Relaxed structures: CeCuSi

Superlattices of CeCuSi and LaCuSi were built with (0001) interfaces. Each has n planes of Ce and then n of La, and n was varied. Each stands free: its atoms and lattice relaxed, so the two kinds of layer share one in-plane lattice. The two pure crystals are given unstrained, in the same structure.

CeCuSi (P63/mmc), spin-polarized, relaxed in PBEsol:
{"group": "P6_3/mmc", "cell": {"a": 4.087, "c": 7.906}, "sites": [["Ce", "2a", 0, 0, 0], ["Cu", "2c", "1/3", "2/3", 0.25], ["Si", "2d", "1/3", "2/3", 0.75]]}

CeCuSi (P63/mmc), spin-polarized, relaxed in HSE06:
{"group": "P6_3/mmc", "cell": {"a": 4.256, "c": 8.02}, "sites": [["Ce", "2a", 0, 0, 0], ["Cu", "2c", "1/3", "2/3", 0.25], ["Si", "2d", "1/3", "2/3", 0.75]]}

LaCuSi (P63/mmc), relaxed in PBEsol:
{"group": "P6_3/mmc", "cell": {"a": 4.18, "c": 8.214}, "sites": [["Cu", "2c", "1/3", "2/3", 0.25], ["La", "2a", 0, 0, 0], ["Si", "2d", "1/3", "2/3", 0.75]]}

LaCuSi (P63/mmc), relaxed in HSE06:
{"group": "P6_3/mmc", "cell": {"a": 4.28, "c": 8.163}, "sites": [["Cu", "2c", "1/3", "2/3", 0.25], ["La", "2a", 0, 0, 0], ["Si", "2d", "1/3", "2/3", 0.75]]}
